Hexagonal EuPt4Tl2In2 from first principles

The starting structure is that of DyPt4In4 (P63/mmc), with Dy replaced by Eu, and the In on one of its sites replaced by Tl.

VASP relaxed the atoms and the lattice in PBE+U, with PBE PAW potentials (In_d, Eu, Pt, Tl_d), a 520 eV cutoff, Gaussian smearing of 0.1 eV, U = 6 eV on Eu f and 7×7×1 k-points along the computed cell's own vectors. The spins are collinear and spin–orbit coupling is left out, so no moment has an orbital part. An atom's moment is the part within a sphere round it, so the atoms' moments needn't add up to the cell's. In a test, a search of spin orders like the one below ended with antiparallel spins for three in four known antiferromagnets, and with parallel ones for seven in eight ferromagnets.

Computing times, on virtual CPUs of a shared server
Method | k-points | Work | Runs | Total CPU time
PBE+U (VASP) | 7×7×1 | 1 cell of 18 atoms, relaxed | 3 | 7.5 h
A total includes any relaxation, mostly from another method's geometry, and further runs for band edges, spin states, other properties or references, whose cells and meshes can differ.

The PBE+U formation energy is against the pure elements, each relaxed by the same method, and has no fitted corrections. In a test on known compounds, such values lay typically 0.05 eV per atom from measured enthalpies, and over 0.18 in one case of ten. It doesn't show whether the crystal is stable against other compounds.

Net spin moment of the 18-atom cell: PBE+U gives 14.11 μB
Formation energy: PBE+U gives −0.376 eV/atom
Volume: PBE+U gives 22.14 Å³ per atom

In PBE+U the state given has parallel spins, and no gap or one of under 0.1 eV. Its spins started with sizes of 7 μB on Eu. The crystal was first relaxed from a start with parallel spins, and one other pattern of signs was then tried at that geometry. The first state is the one given. The other had antiparallel spins that cancel, and lay within 1 meV per atom of Eu of it, above or below. So small a difference leaves the true order open. The relaxation kept the symmetry of the atoms and their starting spins. Any distortions of under 0.02 Å were then averaged out.

The crystal is hexagonal (P63/mmc). Its 18-atom cell in fractional coordinates:
a, b, c = 4.69, 4.69, 20.921 Å; α, β, γ = 90°, 90°, 120°
In 0 0 0.8561
In 0 0 0.1439
In 0 0 0.3561
In 0 0 0.6439
Eu 0.6667 0.3333 0.75
Eu 0.3333 0.6667 0.25
Pt 0.6667 0.3333 0.9002
Pt 0.3333 0.6667 0.0998
Pt 0.3333 0.6667 0.4002
Pt 0.6667 0.3333 0.5998
Pt 0.6667 0.3333 0.3212
Pt 0.3333 0.6667 0.6788
Pt 0.3333 0.6667 0.8212
Pt 0.6667 0.3333 0.1788
Tl 0.6667 0.3333 0.4595
Tl 0.3333 0.6667 0.5405
Tl 0.3333 0.6667 0.9595
Tl 0.6667 0.3333 0.0405

Spin moments in μB, in the same order of atoms:
PBE+U: 0.00 0.00 0.00 0.00 6.67 6.67 0.00 0.00 0.00 0.00 0.00 0.00 0.00 0.00 0.00 0.00 0.00 0.00